Relaxed structures: LaYGeSe

In LaYGeSe, one Ge atom in 7 was replaced by Si, P or Sb. All runs used one cell of 28 atoms, in which the atoms and the lattice relaxed.

Si substituting for Ge in LaYGeSe (R3m), 1 in 7, relaxed in r2SCAN:
{"group": "R3", "cell": {"a": 11.28, "c": 21.012}, "sites": [["Ge", "9b", 0.0478, 0.2382, 0.2023], ["Ge", "9b", 0.1429, 0.7144, 0.5356], ["La", "3a", 0, 0, 0.2848], ["La", "9b", 0.0477, 0.2382, 0.9515], ["La", "9b", 0.1434, 0.7141, 0.2847], ["Se", "3a", 0, 0, 0.0447], ["Se", "9b", 0.0475, 0.2381, 0.7114], ["Se", "9b", 0.1428, 0.7142, 0.0447], ["Si", "3a", 0, 0, 0.5356], ["Y", "3a", 0, 0, 0.7937], ["Y", "9b", 0.0475, 0.2374, 0.4605], ["Y", "9b", 0.1428, 0.7143, 0.7937]]}

Si substituting for Ge in LaYGeSe (R3m), 1 in 7, relaxed in PBEsol:
{"group": "R3", "cell": {"a": 11.101, "c": 20.652}, "sites": [["Ge", "9b", 0.0478, 0.8095, 0.8455], ["Ge", "9b", 0.1429, 0.4284, 0.1788], ["La", "3a", 0, 0, 0.4277], ["La", "9b", 0.0474, 0.8102, 0.0945], ["La", "9b", 0.1428, 0.4285, 0.4276], ["Se", "3a", 0, 0, 0.6698], ["Se", "9b", 0.0474, 0.8094, 0.3365], ["Se", "9b", 0.1427, 0.4285, 0.6697], ["Si", "3a", 0, 0, 0.1788], ["Y", "3a", 0, 0, 0.922], ["Y", "9b", 0.0477, 0.8095, 0.5887], ["Y", "9b", 0.1436, 0.4296, 0.9219]]}

P substituting for Ge in LaYGeSe (R3m), 1 in 7, relaxed in r2SCAN:
{"group": "R3", "cell": {"a": 11.252, "c": 20.934}, "sites": [["Ge", "9b", 0.0492, 0.8095, 0.2737], ["Ge", "9b", 0.1425, 0.4269, 0.6074], ["La", "3a", 0, 0, 0.8582], ["La", "9b", 0.0474, 0.8106, 0.5256], ["La", "9b", 0.143, 0.4284, 0.8576], ["P", "3a", 0, 0, 0.6087], ["Se", "3a", 0, 0, 0.0979], ["Se", "9b", 0.0459, 0.8091, 0.7646], ["Se", "9b", 0.1429, 0.4296, 0.0983], ["Y", "3a", 0, 0, 0.3489], ["Y", "9b", 0.0476, 0.8092, 0.0158], ["Y", "9b", 0.1438, 0.4298, 0.3484]]}

P substituting for Ge in LaYGeSe (R3m), 1 in 7, relaxed in PBEsol:
{"group": "R3", "cell": {"a": 11.088, "c": 20.567}, "sites": [["Ge", "9b", 0.049, 0.8095, 0.8452], ["Ge", "9b", 0.1425, 0.4272, 0.1789], ["La", "3a", 0, 0, 0.4281], ["La", "9b", 0.0471, 0.8117, 0.0956], ["La", "9b", 0.143, 0.4285, 0.4274], ["P", "3a", 0, 0, 0.18], ["Se", "3a", 0, 0, 0.6696], ["Se", "9b", 0.0459, 0.8089, 0.3364], ["Se", "9b", 0.1426, 0.4293, 0.6697], ["Y", "3a", 0, 0, 0.9217], ["Y", "9b", 0.0475, 0.8091, 0.5887], ["Y", "9b", 0.145, 0.4315, 0.9209]]}

Sb substituting for Ge in LaYGeSe (R3m), 1 in 7, relaxed in r2SCAN:
{"group": "R3", "cell": {"a": 11.346, "c": 21.001}, "sites": [["Ge", "9b", 0.0474, 0.8095, 0.2739], ["Ge", "9b", 0.1427, 0.4291, 0.6071], ["La", "3a", 0, 0, 0.8576], ["La", "9b", 0.0499, 0.8026, 0.5231], ["La", "9b", 0.1429, 0.4297, 0.8581], ["Sb", "3a", 0, 0, 0.6091], ["Se", "3a", 0, 0, 0.0981], ["Se", "9b", 0.0495, 0.8113, 0.7641], ["Se", "9b", 0.146, 0.4295, 0.0992], ["Y", "3a", 0, 0, 0.3488], ["Y", "9b", 0.0462, 0.8094, 0.0153], ["Y", "9b", 0.1333, 0.4164, 0.3507]]}

Sb substituting for Ge in LaYGeSe (R3m), 1 in 7, relaxed in PBEsol:
{"group": "R3", "cell": {"a": 11.18, "c": 20.62}, "sites": [["Ge", "9b", 0.0472, 0.8094, 0.8453], ["Ge", "9b", 0.1426, 0.4292, 0.1787], ["La", "3a", 0, 0, 0.4273], ["La", "9b", 0.0501, 0.8037, 0.093], ["La", "9b", 0.1428, 0.4297, 0.4278], ["Sb", "3a", 0, 0, 0.1804], ["Se", "3a", 0, 0, 0.6697], ["Se", "9b", 0.0498, 0.8118, 0.3355], ["Se", "9b", 0.1465, 0.4295, 0.6709], ["Y", "3a", 0, 0, 0.9217], ["Y", "9b", 0.0462, 0.8093, 0.5883], ["Y", "9b", 0.1345, 0.4175, 0.9234]]}
